Relaxed structures: Ba2LaZrO6

A uniaxial stress strained Ba2LaZrO6 along [010]. Positive strain is tensile. Indices refer to the conventional cell of the ordered crystal (C2/m). The atoms and the rest of the lattice relaxed, so that the only stress is the imposed one.

Ba2LaZrO6 (C2/m), relaxed in HSE06:
{"group": "C2/m", "cell": {"a": 10.654, "b": 6.152, "c": 6.212, "beta": 124.54}, "sites": [["Ba", "4i", 0.2472, 0, 0.7346], ["La", "2a", 0, 0, 0], ["O", "4i", 0.2313, 0.5, 0.8158], ["O", "8j", 0.0503, 0.2618, 0.3181], ["Zr", "2d", 0, 0.5, 0.5]]}

Ba2LaZrO6 (C2/m), -0.8% uniaxial strain along [010], relaxed in r2SCAN:
{"group": "C2/m", "cell": {"a": 10.689, "b": 6.117, "c": 6.258, "beta": 124.89}, "sites": [["Ba", "4i", 0.2471, 0, 0.7372], ["La", "2a", 0, 0, 0], ["O", "4i", 0.2325, 0.5, 0.8152], ["O", "8j", 0.048, 0.2611, 0.3161], ["Zr", "2d", 0, 0.5, 0.5]]}

Ba2LaZrO6 (C2/m), -0.8% uniaxial strain along [010], relaxed in PBEsol:
{"group": "C2/m", "cell": {"a": 10.587, "b": 6.057, "c": 6.208, "beta": 124.83}, "sites": [["Ba", "4i", 0.247, 0, 0.736], ["La", "2a", 0, 0, 0], ["O", "4i", 0.233, 0.5, 0.8189], ["O", "8j", 0.0505, 0.2602, 0.3182], ["Zr", "2d", 0, 0.5, 0.5]]}

Ba2LaZrO6 (C2/m), -0.8% uniaxial strain along [010], relaxed in HSE06:
{"group": "C2/m", "cell": {"a": 10.667, "b": 6.102, "c": 6.226, "beta": 124.5}, "sites": [["Ba", "4i", 0.2466, 0, 0.7345], ["La", "2a", 0, 0, 0], ["O", "4i", 0.2311, 0.5, 0.8152], ["O", "8j", 0.0506, 0.2609, 0.3188], ["Zr", "2d", 0, 0.5, 0.5]]}

Ba2LaZrO6 (C2/m), -1.6% uniaxial strain along [010], relaxed in r2SCAN:
{"group": "C2/m", "cell": {"a": 10.704, "b": 6.068, "c": 6.274, "beta": 124.85}, "sites": [["Ba", "4i", 0.2467, 0, 0.7372], ["La", "2a", 0, 0, 0], ["O", "4i", 0.2322, 0.5, 0.8149], ["O", "8j", 0.0484, 0.2603, 0.3169], ["Zr", "2d", 0, 0.5, 0.5]]}

Ba2LaZrO6 (C2/m), -1.6% uniaxial strain along [010], relaxed in PBEsol:
{"group": "C2/m", "cell": {"a": 10.601, "b": 6.009, "c": 6.225, "beta": 124.8}, "sites": [["Ba", "4i", 0.2467, 0, 0.7361], ["La", "2a", 0, 0, 0], ["O", "4i", 0.2327, 0.5, 0.8186], ["O", "8j", 0.051, 0.2594, 0.319], ["Zr", "2d", 0, 0.5, 0.5]]}

Ba2LaZrO6 (C2/m), -1.6% uniaxial strain along [010], relaxed in HSE06:
{"group": "C2/m", "cell": {"a": 10.682, "b": 6.053, "c": 6.24, "beta": 124.47}, "sites": [["Ba", "4i", 0.2462, 0, 0.7346], ["La", "2a", 0, 0, 0], ["O", "4i", 0.2309, 0.5, 0.8147], ["O", "8j", 0.0509, 0.2601, 0.3194], ["Zr", "2d", 0, 0.5, 0.5]]}

Ba2LaZrO6 (C2/m), -2.4% uniaxial strain along [010], relaxed in r2SCAN:
{"group": "C2/m", "cell": {"a": 10.719, "b": 6.018, "c": 6.291, "beta": 124.81}, "sites": [["Ba", "4i", 0.2462, 0, 0.7371], ["La", "2a", 0, 0, 0], ["O", "4i", 0.232, 0.5, 0.8144], ["O", "8j", 0.0488, 0.2595, 0.3177], ["Zr", "2d", 0, 0.5, 0.5]]}

Ba2LaZrO6 (C2/m), -2.4% uniaxial strain along [010], relaxed in PBEsol:
{"group": "C2/m", "cell": {"a": 10.62, "b": 5.96, "c": 6.242, "beta": 124.8}, "sites": [["Ba", "4i", 0.2463, 0, 0.7367], ["La", "2a", 0, 0, 0], ["O", "4i", 0.2325, 0.5, 0.8183], ["O", "8j", 0.0512, 0.2587, 0.3196], ["Zr", "2d", 0, 0.5, 0.5]]}

Ba2LaZrO6 (C2/m), -2.4% uniaxial strain along [010], relaxed in HSE06:
{"group": "C2/m", "cell": {"a": 10.698, "b": 6.004, "c": 6.255, "beta": 124.43}, "sites": [["Ba", "4i", 0.2458, 0, 0.7346], ["La", "2a", 0, 0, 0], ["O", "4i", 0.2307, 0.5, 0.814], ["O", "8j", 0.0511, 0.2593, 0.3198], ["Zr", "2d", 0, 0.5, 0.5]]}

Ba2LaZrO6 (C2/m), -2.4% uniaxial strain along [010], other dimensions held, relaxed in r2SCAN:
{"group": "C2/m", "cell": {"a": 10.677, "b": 6.018, "c": 6.242, "beta": 124.93}, "sites": [["Ba", "4i", 0.2472, 0, 0.7386], ["La", "2a", 0, 0, 0], ["O", "4i", 0.2325, 0.5, 0.8156], ["O", "8j", 0.0488, 0.26, 0.317], ["Zr", "2d", 0, 0.5, 0.5]]}

Ba2LaZrO6 (C2/m), -2.4% uniaxial strain along [010], other dimensions held, relaxed in PBEsol:
{"group": "C2/m", "cell": {"a": 10.574, "b": 5.96, "c": 6.192, "beta": 124.87}, "sites": [["Ba", "4i", 0.2472, 0, 0.7376], ["La", "2a", 0, 0, 0], ["O", "4i", 0.233, 0.5, 0.8194], ["O", "8j", 0.0514, 0.2591, 0.3192], ["Zr", "2d", 0, 0.5, 0.5]]}

Ba2LaZrO6 (C2/m), -2.4% uniaxial strain along [010], other dimensions held, relaxed in HSE06:
{"group": "C2/m", "cell": {"a": 10.654, "b": 6.004, "c": 6.213, "beta": 124.54}, "sites": [["Ba", "4i", 0.2466, 0, 0.7364], ["La", "2a", 0, 0, 0], ["O", "4i", 0.2312, 0.5, 0.8153], ["O", "8j", 0.0511, 0.2595, 0.3193], ["Zr", "2d", 0, 0.5, 0.5]]}
